Crystal record: BiInBr6 (R3)

This crystal was derived from BiInI6 (R3; itself made from BiI3 by substitution) by replacing I by Br.

We optimised the atoms and lattice with plane-wave rVV10 in our DFT code, keeping the symmetry. We then ran the hybrid PBE0@PBE (GPAW) and r2SCAN+rVV10 (our DFT code) on the result.

Computing times, on virtual CPUs of a shared Intel Xeon (Granite Rapids) server
Method | k-points | One run
rVV10 (our DFT code) | 5×5×5 | 2 min on 1 CPU
r2SCAN+rVV10 (our DFT code) | 5×5×5 | 61 s on 1 CPU
PBE0@PBE (GPAW) | 3×3×3 | not given
One run is the wall time to compute the 8-atom cell from scratch, at fixed geometry with those k-points, plus any analysis of its bands, orbitals and charges, which differs between methods.

Spin-orbit coupling is left out of the properties listed below, though the crystal holds Bi. The formation energy's elemental references include the Br2 molecule. In rVV10, the valence edge lies off the points of symmetry and was only roughly located, which at times puts the hole mass 10% or more off. The geometry comes from the rVV10 functional, which tends to make lattice constants too large, by up to about 3%.

data_BiInBr6
_symmetry_space_group_name_H-M 'R3'
_symmetry_Int_Tables_number 146
_cell_length_a 7.03
_cell_length_b 7.03
_cell_length_c 18.717
_cell_angle_alpha 90
_cell_angle_beta 90
_cell_angle_gamma 120
loop_
_atom_site_label
_atom_site_fract_x
_atom_site_fract_y
_atom_site_fract_z
In1 0 0 0.6668
Br1 0.0187 0.349 0.2466
Br2 0.3452 0.3225 0.0862
Bi1 0 0 0.3349

In has 6 Br at 2.74 to 2.75 Å; Bi has 6 Br at 2.91 to 2.93 Å.

Property | rVV10 | PBE0@PBE | r2SCAN+rVV10
Band gap (eV) | 2.31 | 4.10 | 2.85
Formation energy (eV/atom) | −1.053 | n/a | n/a
Volume per atom (Å³) | 33.38 | n/a | n/a
Harmonic-mean electron mass (m_e) | 1.143 | n/a | 1.262
Harmonic-mean hole mass (m_e) | 1.59 | n/a | 1.66

In rVV10 the gap is indirect; the valence edge is mainly Br p; the conduction edge is mainly Br p and In s. Local-orbital LDA in the program SIESTA disagrees on the volume per atom, giving 30.41 Å³.